Crystal record: Mo8CoSi2Sb4 (I-42m)

The starting structure is that of Nb8PdSi2Sb4 (I-42m), with Pd replaced by Co, and Nb replaced by Mo.

VASP relaxed the atoms and the lattice in PBE, with PBE PAW potentials (Si, Co, Mo_pv, Sb), a 520 eV cutoff, Gaussian smearing of 0.1 eV and 6×6×6 k-points along the computed cell's own vectors. The spins are collinear and spin–orbit coupling is left out, so no moment has an orbital part. An atom's moment is the part within a sphere round it, so the atoms' moments needn't add up to the cell's.

Computing times, on virtual CPUs of a shared Intel Xeon server
Method | k-points | Work | Runs | Total CPU time
PBE (VASP) | 6×6×6 | 1 cell of 15 atoms, relaxed | 3 | 60 min
A total includes any relaxation, mostly from another method's geometry, and further runs for band edges, spin states, other properties or references, whose cells and meshes can differ.

The PBE formation energy is against the pure elements, each relaxed by the same method, and has no fitted corrections. In a test on known compounds, such values lay typically 0.05 eV per atom from measured enthalpies, and over 0.18 in one case of ten. It doesn't show whether the crystal is stable against other compounds.

The crystal is tetragonal, I-42m (No. 121), with a = 10.056 Å, c = 4.917 Å. These and the sites are of the conventional cell, and the computed one has 15 atoms.

Element | Site | Position | Spin moment in PBE (μB)
Si | 4c | 0, 1/2, 0 | 0.00
Co | 2b | 0, 0, 1/2 | 0.00
Mo | 16j | 0.2128, 0.4141, 0.2452 | 0.00
Sb | 8i | 0.1449, 0.1449, 0.2267 | 0.00

Property | Method and value
Net spin moment of the 15-atom cell | PBE gives 0.00 μB
Formation energy | PBE gives −0.001 eV/atom
Volume | PBE gives 16.57 Å³ per atom

In PBE the state given has no atom with a moment of 0.1 μB or more, and no gap or one of under 0.1 eV. Its spins started with sizes of 2.5 μB on Co. The crystal was relaxed from a start with parallel spins. No antiparallel start was tried, and one might keep its moments. The relaxation kept the symmetry of the atoms and their starting spins. Any distortions of under 0.02 Å were then averaged out.